Crystal record: Pb4TaNbO9 (P3c1)

Pb4TaNbO9 was modelled from Mg4Ta2O9 (P-3c1) by replacing 50% of the Ta by Nb in an ordered pattern, then replacing Mg by Zn, then replacing Zn by Pb.

We optimised the atoms and lattice with plane-wave r2SCAN in VASP, keeping the symmetry. We then ran the hybrid HSE06 (VASP) on the result. For comparison we relaxed it with PBEsol (VASP).

Computing times, on virtual CPUs of a shared AMD EPYC server
Method | k-points | One run
r2SCAN (VASP) | 4×4×2 | not given
r2SCAN (GPAW) | 4×4×2 | 37 min on 16 CPUs
PBEsol (VASP) | 4×4×2 | not given
TPSS (VASP) | 4×4×2 | not given
TASK (VASP) | 4×4×2 | not given
DD-r2SCANH (VASP) | 3×3×1 | not given
HSE06 (VASP) | 3×3×1 | not given
One run is the wall time to compute the 30-atom cell from scratch, at fixed geometry with those k-points, plus any analysis of its bands, orbitals and charges, which differs between methods. One run of DD-r2SCANH (VASP) leaves out the run for its permittivity.

Spin-orbit coupling is left out of the properties listed below, though the crystal holds Pb.

The crystal is trigonal, P3c1 (No. 158), with a = 5.931 Å, c = 16.487 Å. Its sites are O 6d (0.2546, 0.0106, 0.2515), 6d (0.2969, 0.2824, 0.3945), 6d (0.2706, 0.3022, 0.1071); Pb 2b (1/3, 2/3, 0.0388), 2c (2/3, 1/3, 0.4568), 2b (1/3, 2/3, 0.3021), 2c (2/3, 1/3, 0.1935); Nb 2a (0, 0, 0.1569); Ta 2a (0, 0, 0.3426). Ta has 6 O at 1.92 to 2.11 Å; Nb has 6 O at 1.89 to 2.15 Å.

Property | r2SCAN | HSE06 | PBEsol
Band gap (eV) | 2.38 | 3.01 | 1.90
Formation energy (eV/atom) | −2.086 | n/a | −1.940
Volume per atom (Å³) | 16.74 | n/a | 16.05
Harmonic-mean electron mass (m_e) | 0.761 | n/a | 0.775
Harmonic-mean hole mass (m_e) | 0.89 | n/a | 0.67

In r2SCAN the gap is indirect; the valence edge is mainly O p and Pb s.

At 0 K, the machine-learned potential MACE-MPA-0 finds it unstable, with imaginary vibration at the zone centre (down to 53i cm⁻¹).